Crystal record: NaCuInS3 (Imm2)

The starting structure is that of Sr2CuO3 (Immm), with Sr replaced by equal parts of Na and In and O replaced by S in one ordered arrangement.

The geometry is from PBE (VASP, 500 eV cutoff) under symmetry constraints. Values from the machine-learned potential MACE-MPA-0 follow a separate relaxation.

Computing times, on virtual CPUs of a shared server
Method | k-points | One run
PBE (VASP) | 9×9×9 | not given
r2SCAN (GPAW) | 9×9×9 | 10 min on 8 CPUs
MACE-MPA-0 | n/a | under 1 s on 1 CPU
One run is the wall time to compute the 6-atom cell from scratch, at fixed geometry with those k-points, plus any analysis of its bands, orbitals and charges, which differs between methods.

A machine-learned potential finds that this structure, once disturbed, distorts and gains at least 121 meV per atom. The density of states is a broadened average over interpolated bands, and can be 20% or more from the value at the Fermi level itself. The formation energy's elemental references include the S8 molecule.

data_NaCuInS3
_symmetry_space_group_name_H-M 'Imm2'
_symmetry_Int_Tables_number 44
_cell_length_a 3.705
_cell_length_b 4.571
_cell_length_c 14.366
_cell_angle_alpha 90
_cell_angle_beta 90
_cell_angle_gamma 90
loop_
_atom_site_label
_atom_site_fract_x
_atom_site_fract_y
_atom_site_fract_z
Na1 0.5 0 0.1502
S1 0 0 0.984
S2 0.5 0 0.3471
S3 0 0.5 0.1671
Cu1 0 0.5 0.0065
In1 0 0.5 0.3451

At 0 K, MACE-MPA-0 finds it unstable, with imaginary vibration at the zone centre (down to 164i cm⁻¹).

Property | Method and value
Formation energy (eV/atom) | PBE gives −0.370, MACE-MPA-0 gives −0.398
Volume per atom (Å³) | PBE gives 20.28, MACE-MPA-0 gives 20.41
Density of states at E_F (states/eV per atom) | PBE gives 0.42

It has no band gap in PBE, and the states at the Fermi level are mainly S p and Cu d.